Relaxed structures: Cd7HgS8

One point defect at a time was put into Cd7HgS8: S vacancy (site 8 of 8); Cd vacancy (site 4 of 7); Hg-on-Cd antisite (site 7 of 7). The perfect cell has 48 atoms. Its lattice was held, and the atoms relaxed.

Cd7HgS8 (P3m1), relaxed in r2SCAN+rVV10:
{"group": "P3m1", "cell": {"a": 4.148, "c": 26.974}, "sites": [["Cd", "1b", "1/3", "2/3", 0.1244], ["Cd", "1b", "1/3", "2/3", 0.3759], ["Cd", "1b", "1/3", "2/3", 0.6253], ["Cd", "1b", "1/3", "2/3", 0.8748], ["Cd", "1c", "2/3", "1/3", 0.5005], ["Cd", "1c", "2/3", "1/3", 0.75], ["Cd", "1c", "2/3", "1/3", 0.9995], ["Hg", "1c", "2/3", "1/3", 0.2494], ["S", "1b", "1/3", "2/3", 0.0302], ["S", "1b", "1/3", "2/3", 0.2817], ["S", "1b", "1/3", "2/3", 0.5312], ["S", "1b", "1/3", "2/3", 0.7807], ["S", "1c", "2/3", "1/3", 0.1547], ["S", "1c", "2/3", "1/3", 0.4064], ["S", "1c", "2/3", "1/3", 0.6559], ["S", "1c", "2/3", "1/3", 0.9054]]}

A neutral S vacancy (site 8 of 8) in Cd7HgS8 (P3m1), 48-atom cell, relaxed in r2SCAN:
{"group": "P31m", "cell": {"a": 7.22, "c": 27.093}, "sites": [["Cd", "1a", 0, 0, 0.001], ["Cd", "1a", 0, 0, 0.4993], ["Cd", "1a", 0, 0, 0.7509], ["Cd", "2b", "1/3", "2/3", 0.0071], ["Cd", "2b", "1/3", "2/3", 0.495], ["Cd", "2b", "1/3", "2/3", 0.7506], ["Cd", "3c", 0, 0.6629, 0.8779], ["Cd", "3c", 0, 0.666, 0.6236], ["Cd", "3c", 0, 0.6729, 0.1322], ["Cd", "3c", 0, 0.6748, 0.369], ["Hg", "1a", 0, 0, 0.2053], ["Hg", "2b", "1/3", "2/3", 0.2598], ["S", "1a", 0, 0, 0.4052], ["S", "1a", 0, 0, 0.6561], ["S", "1a", 0, 0, 0.9077], ["S", "2b", "1/3", "2/3", 0.1583], ["S", "2b", "1/3", "2/3", 0.4002], ["S", "2b", "1/3", "2/3", 0.6562], ["S", "2b", "1/3", "2/3", 0.9118], ["S", "3c", 0, 0.6639, 0.529], ["S", "3c", 0, 0.666, 0.7833], ["S", "3c", 0, 0.674, 0.0375], ["S", "3c", 0, 0.6941, 0.2741]]}

A neutral S vacancy (site 8 of 8) in Cd7HgS8 (P3m1), 48-atom cell, relaxed in PBEsol:
{"group": "P31m", "cell": {"a": 7.151, "c": 26.865}, "sites": [["Cd", "1a", 0, 0, 0.0011], ["Cd", "1a", 0, 0, 0.499], ["Cd", "1a", 0, 0, 0.7511], ["Cd", "2b", "1/3", "2/3", 0.008], ["Cd", "2b", "1/3", "2/3", 0.4946], ["Cd", "2b", "1/3", "2/3", 0.7507], ["Cd", "3c", 0, 0.318, 0.1331], ["Cd", "3c", 0, 0.3253, 0.3685], ["Cd", "3c", 0, 0.3339, 0.6234], ["Cd", "3c", 0, 0.3377, 0.8783], ["Hg", "1a", 0, 0, 0.2081], ["Hg", "2b", "1/3", "2/3", 0.2571], ["S", "1a", 0, 0, 0.4048], ["S", "1a", 0, 0, 0.6561], ["S", "1a", 0, 0, 0.9078], ["S", "2b", "1/3", "2/3", 0.1579], ["S", "2b", "1/3", "2/3", 0.3996], ["S", "2b", "1/3", "2/3", 0.6562], ["S", "2b", "1/3", "2/3", 0.9125], ["S", "3c", 0, 0.3051, 0.2735], ["S", "3c", 0, 0.3253, 0.0382], ["S", "3c", 0, 0.3341, 0.7836], ["S", "3c", 0, 0.3362, 0.5288]]}

A neutral S vacancy (site 8 of 8) in Cd7HgS8 (P3m1), 48-atom cell, relaxed in r2SCAN+rVV10:
{"group": "P31m", "cell": {"a": 7.184, "c": 26.974}, "sites": [["Cd", "1a", 0, 0, 0.2488], ["Cd", "1a", 0, 0, 0.5007], ["Cd", "1a", 0, 0, 0.9993], ["Cd", "2b", "1/3", "2/3", 0.2493], ["Cd", "2b", "1/3", "2/3", 0.5057], ["Cd", "2b", "1/3", "2/3", 0.9916], ["Cd", "3c", 0, 0.318, 0.8668], ["Cd", "3c", 0, 0.3246, 0.6317], ["Cd", "3c", 0, 0.334, 0.3766], ["Cd", "3c", 0, 0.3383, 0.1217], ["Hg", "1a", 0, 0, 0.7934], ["Hg", "2b", "1/3", "2/3", 0.7422], ["S", "1a", 0, 0, 0.0925], ["S", "1a", 0, 0, 0.3438], ["S", "1a", 0, 0, 0.5949], ["S", "2b", "1/3", "2/3", 0.0872], ["S", "2b", "1/3", "2/3", 0.3438], ["S", "2b", "1/3", "2/3", 0.6006], ["S", "2b", "1/3", "2/3", 0.8424], ["S", "3c", 0, 0.304, 0.7267], ["S", "3c", 0, 0.3246, 0.9617], ["S", "3c", 0, 0.3342, 0.2163], ["S", "3c", 0, 0.3367, 0.4713]]}

A neutral Cd vacancy (site 4 of 7) in Cd7HgS8 (P3m1), 48-atom cell, spin-polarized, relaxed in r2SCAN:
{"group": "P31m", "cell": {"a": 7.22, "c": 27.093}, "sites": [["Cd", "1a", 0, 0, 0.5018], ["Cd", "1a", 0, 0, 0.9981], ["Cd", "2b", "1/3", "2/3", 0.5036], ["Cd", "2b", "1/3", "2/3", 0.7507], ["Cd", "2b", "1/3", "2/3", 0.9967], ["Cd", "3c", 0, 0.6656, 0.3774], ["Cd", "3c", 0, 0.6665, 0.1232], ["Cd", "3c", 0, 0.6696, 0.8704], ["Cd", "3c", 0, 0.6732, 0.6287], ["Hg", "1a", 0, 0, 0.2494], ["Hg", "2b", "1/3", "2/3", 0.2493], ["S", "1a", 0, 0, 0.1547], ["S", "1a", 0, 0, 0.4072], ["S", "1a", 0, 0, 0.6604], ["S", "1a", 0, 0, 0.9046], ["S", "2b", "1/3", "2/3", 0.1548], ["S", "2b", "1/3", "2/3", 0.4084], ["S", "2b", "1/3", "2/3", 0.6558], ["S", "2b", "1/3", "2/3", 0.9029], ["S", "3c", 0, 0.6657, 0.0293], ["S", "3c", 0, 0.6665, 0.2826], ["S", "3c", 0, 0.6684, 0.5332], ["S", "3c", 0, 0.6715, 0.7776]]}

A neutral Cd vacancy (site 4 of 7) in Cd7HgS8 (P3m1), 48-atom cell, spin-polarized, relaxed in PBEsol (doubtful):
{"group": "P31m", "cell": {"a": 7.151, "c": 26.865}, "sites": [["Cd", "1a", 0, 0, 0.5023], ["Cd", "1a", 0, 0, 0.9973], ["Cd", "2b", "1/3", "2/3", 0.5036], ["Cd", "2b", "1/3", "2/3", 0.7515], ["Cd", "2b", "1/3", "2/3", 0.9964], ["Cd", "3c", 0, 0.3219, 0.6292], ["Cd", "3c", 0, 0.3316, 0.8694], ["Cd", "3c", 0, 0.3334, 0.1229], ["Cd", "3c", 0, 0.3341, 0.3774], ["Hg", "1a", 0, 0, 0.2495], ["Hg", "2b", "1/3", "2/3", 0.2493], ["S", "1a", 0, 0, 0.1548], ["S", "1a", 0, 0, 0.4075], ["S", "1a", 0, 0, 0.6634], ["S", "1a", 0, 0, 0.9038], ["S", "2b", "1/3", "2/3", 0.1548], ["S", "2b", "1/3", "2/3", 0.4085], ["S", "2b", "1/3", "2/3", 0.6561], ["S", "2b", "1/3", "2/3", 0.9027], ["S", "3c", 0, 0.3241, 0.777], ["S", "3c", 0, 0.3321, 0.5335], ["S", "3c", 0, 0.3335, 0.2826], ["S", "3c", 0, 0.3339, 0.029]]}

A neutral Cd vacancy (site 4 of 7) in Cd7HgS8 (P3m1), 48-atom cell, spin-polarized, relaxed in r2SCAN+rVV10:
{"group": "P31m", "cell": {"a": 7.184, "c": 26.974}, "sites": [["Cd", "1a", 0, 0, 0.0021], ["Cd", "1a", 0, 0, 0.4983], ["Cd", "2b", "1/3", "2/3", 0.0043], ["Cd", "2b", "1/3", "2/3", 0.2489], ["Cd", "2b", "1/3", "2/3", 0.4955], ["Cd", "3c", 0, 0.3237, 0.3704], ["Cd", "3c", 0, 0.3293, 0.1307], ["Cd", "3c", 0, 0.3337, 0.8771], ["Cd", "3c", 0, 0.335, 0.6223], ["Hg", "1a", 0, 0, 0.7506], ["Hg", "2b", "1/3", "2/3", 0.7507], ["S", "1a", 0, 0, 0.0956], ["S", "1a", 0, 0, 0.3362], ["S", "1a", 0, 0, 0.5927], ["S", "1a", 0, 0, 0.8453], ["S", "2b", "1/3", "2/3", 0.0981], ["S", "2b", "1/3", "2/3", 0.3442], ["S", "2b", "1/3", "2/3", 0.5909], ["S", "2b", "1/3", "2/3", 0.8452], ["S", "3c", 0, 0.3217, 0.2236], ["S", "3c", 0, 0.3307, 0.466], ["S", "3c", 0, 0.3336, 0.7172], ["S", "3c", 0, 0.3348, 0.9711]]}

A neutral Hg-on-Cd antisite (site 7 of 7) in Cd7HgS8 (P3m1), 48-atom cell, relaxed in r2SCAN:
{"group": "P31m", "cell": {"a": 7.22, "c": 27.093}, "sites": [["Cd", "1a", 0, 0, 0.3761], ["Cd", "1a", 0, 0, 0.6253], ["Cd", "1a", 0, 0, 0.8748], ["Cd", "2b", "1/3", "2/3", 0.1242], ["Cd", "2b", "1/3", "2/3", 0.3762], ["Cd", "2b", "1/3", "2/3", 0.6253], ["Cd", "2b", "1/3", "2/3", 0.8745], ["Cd", "3c", 0, 0.3332, 0.75], ["Cd", "3c", 0, 0.3333, 0.5007], ["Cd", "3c", 0, 0.3343, 0.9993], ["Hg", "1a", 0, 0, 0.124], ["Hg", "3c", 0, 0.3332, 0.2498], ["S", "1a", 0, 0, 0.029], ["S", "1a", 0, 0, 0.2819], ["S", "1a", 0, 0, 0.5312], ["S", "1a", 0, 0, 0.7806], ["S", "2b", "1/3", "2/3", 0.0301], ["S", "2b", "1/3", "2/3", 0.282], ["S", "2b", "1/3", "2/3", 0.5312], ["S", "2b", "1/3", "2/3", 0.7804], ["S", "3c", 0, 0.3333, 0.4066], ["S", "3c", 0, 0.3333, 0.6559], ["S", "3c", 0, 0.3336, 0.9051], ["S", "3c", 0, 0.3353, 0.1551]]}

A neutral Hg-on-Cd antisite (site 7 of 7) in Cd7HgS8 (P3m1), 48-atom cell, relaxed in PBEsol:
{"group": "P31m", "cell": {"a": 7.151, "c": 26.865}, "sites": [["Cd", "1a", 0, 0, 0.376], ["Cd", "1a", 0, 0, 0.6253], ["Cd", "1a", 0, 0, 0.8747], ["Cd", "2b", "1/3", "2/3", 0.1242], ["Cd", "2b", "1/3", "2/3", 0.3761], ["Cd", "2b", "1/3", "2/3", 0.6253], ["Cd", "2b", "1/3", "2/3", 0.8745], ["Cd", "3c", 0, 0.6657, 0.9992], ["Cd", "3c", 0, 0.6667, 0.5006], ["Cd", "3c", 0, 0.6668, 0.7499], ["Hg", "1a", 0, 0, 0.1239], ["Hg", "3c", 0, 0.6666, 0.2499], ["S", "1a", 0, 0, 0.0291], ["S", "1a", 0, 0, 0.2818], ["S", "1a", 0, 0, 0.5312], ["S", "1a", 0, 0, 0.7806], ["S", "2b", "1/3", "2/3", 0.0301], ["S", "2b", "1/3", "2/3", 0.282], ["S", "2b", "1/3", "2/3", 0.5312], ["S", "2b", "1/3", "2/3", 0.7805], ["S", "3c", 0, 0.6649, 0.1552], ["S", "3c", 0, 0.6664, 0.9052], ["S", "3c", 0, 0.6667, 0.6559], ["S", "3c", 0, 0.6668, 0.4066]]}

A neutral Hg-on-Cd antisite (site 7 of 7) in Cd7HgS8 (P3m1), 48-atom cell, relaxed in r2SCAN+rVV10:
{"group": "P31m", "cell": {"a": 7.184, "c": 26.974}, "sites": [["Cd", "1a", 0, 0, 0.1252], ["Cd", "1a", 0, 0, 0.3747], ["Cd", "1a", 0, 0, 0.624], ["Cd", "2b", "1/3", "2/3", 0.1255], ["Cd", "2b", "1/3", "2/3", 0.3747], ["Cd", "2b", "1/3", "2/3", 0.6239], ["Cd", "2b", "1/3", "2/3", 0.8757], ["Cd", "3c", 0, 0.6656, 0.0007], ["Cd", "3c", 0, 0.6667, 0.4994], ["Cd", "3c", 0, 0.6669, 0.25], ["Hg", "1a", 0, 0, 0.8761], ["Hg", "3c", 0, 0.6668, 0.7502], ["S", "1a", 0, 0, 0.2193], ["S", "1a", 0, 0, 0.4688], ["S", "1a", 0, 0, 0.7182], ["S", "1a", 0, 0, 0.971], ["S", "2b", "1/3", "2/3", 0.2195], ["S", "2b", "1/3", "2/3", 0.4688], ["S", "2b", "1/3", "2/3", 0.718], ["S", "2b", "1/3", "2/3", 0.9698], ["S", "3c", 0, 0.6648, 0.8449], ["S", "3c", 0, 0.6663, 0.0948], ["S", "3c", 0, 0.6667, 0.3441], ["S", "3c", 0, 0.6667, 0.5935]]}
